Relaxed structures: Ba2MnMoO6

In Ba2MnMoO6, every Mo atom was replaced by Te or W. Each began in the structure of Ba2MnMoO6, and the atoms and the lattice relaxed within its symmetry.

Ba2MnMoO6 (Fm-3m), spin-polarized, relaxed in MS2 (VASP):
{"group": "Fm-3m", "cell": {"a": 8.165}, "sites": [["Ba", "8c", 0.25, 0.25, 0.25], ["Mn", "4a", 0, 0, 0], ["Mo", "4b", 0, 0, 0.5], ["O", "24e", 0, 0, 0.2635]]}

Ba2MnMoO6 (Fm-3m), spin-polarized, relaxed in vdW-DF-cx (SIESTA) (doubtful):
{"group": "Fm-3m", "cell": {"a": 8.041}, "sites": [["Ba", "8c", 0.25, 0.25, 0.25], ["Mn", "4a", 0, 0, 0], ["Mo", "4b", 0, 0, 0.5], ["O", "24e", 0, 0, 0.2553]]}

Ba2MnTeO6 (Fm-3m), spin-polarized, relaxed in MS2 (VASP):
{"group": "Fm-3m", "cell": {"a": 8.203}, "sites": [["Ba", "8c", 0.25, 0.25, 0.25], ["Mn", "4a", 0, 0, 0], ["O", "24e", 0, 0, 0.262], ["Te", "4b", 0, 0, 0.5]]}

Ba2MnWO6 (Fm-3m), spin-polarized, not the ground state, relaxed in r2SCAN (VASP):
{"group": "Fm-3m", "cell": {"a": 8.214}, "sites": [["Ba", "8c", 0.25, 0.25, 0.25], ["Mn", "4a", 0, 0, 0], ["O", "24e", 0, 0, 0.2644], ["W", "4b", 0, 0, 0.5]]}

Ba2MnWO6 (Fm-3m), spin-polarized, not the ground state, relaxed in MS2 (VASP):
{"group": "Fm-3m", "cell": {"a": 8.188}, "sites": [["Ba", "8c", 0.25, 0.25, 0.25], ["Mn", "4a", 0, 0, 0], ["O", "24e", 0, 0, 0.2636], ["W", "4b", 0, 0, 0.5]]}

Ba2MnWO6 (Fm-3m), spin-polarized, not the ground state, relaxed in vdW-DF-cx (SIESTA):
{"group": "Fm-3m", "cell": {"a": 8.195}, "sites": [["Ba", "8c", 0.25, 0.25, 0.25], ["Mn", "4a", 0, 0, 0], ["O", "24e", 0, 0, 0.2631], ["W", "4b", 0, 0, 0.5]]}
